Computed properties of AuPb2Sn2 (Aea2)

The starting structure is that of AuSn4 (Aea2), with half of the Sn replaced by Pb in one ordered arrangement.

We optimised the atoms and lattice with plane-wave PBE in VASP, keeping the symmetry. For comparison we relaxed it with the machine-learned potential PET-MAD-S 1.6.

Computing times, on virtual CPUs of a shared server
Method | k-points | One run
PBE (VASP) | 5×6×6 | 5.1 min on 2 CPUs
PET-MAD-S 1.6 | n/a | under 1 s on 1 CPU
One run is the wall time to compute the 10-atom cell from scratch, at fixed geometry with those k-points, plus any analysis of its bands, orbitals and charges, which differs between methods.

The density of states is a broadened average over interpolated bands, and can be 20% or more from the value at the Fermi level itself.

The crystal is orthorhombic (Aea2). Its primitive cell in POSCAR format:
AuPb2Sn2
1.0
6.9442 0 0
0 3.4114 5.9884
0 -3.4114 5.9884
Sn Au Pb
4 2 4
Direct
0.1605 0.4612 0.7639
0.8395 0.7639 0.4612
0.3395 0.9612 0.2639
0.6605 0.2639 0.9612
0 0.0116 0.0116
0.5 0.5116 0.5116
0.3242 0.0294 0.6936
0.6758 0.6936 0.0294
0.1758 0.5294 0.1936
0.8242 0.1936 0.5294

At 0 K, PET-MAD-S 1.6 finds no imaginary vibration in a supercell of 80 atoms.

Property | Method and value
Formation energy (eV/atom) | PBE gives −0.059, PET-MAD-S 1.6 gives −0.017
Volume per atom (Å³) | PBE gives 28.37, PET-MAD-S 1.6 gives 27.80
Bulk modulus (GPa) | PET-MAD-S 1.6 gives 45
Density of states at E_F (states/eV per atom) | PBE gives 0.49

It has no band gap in PBE, and the states at the Fermi level are mainly Sn p and Pb p.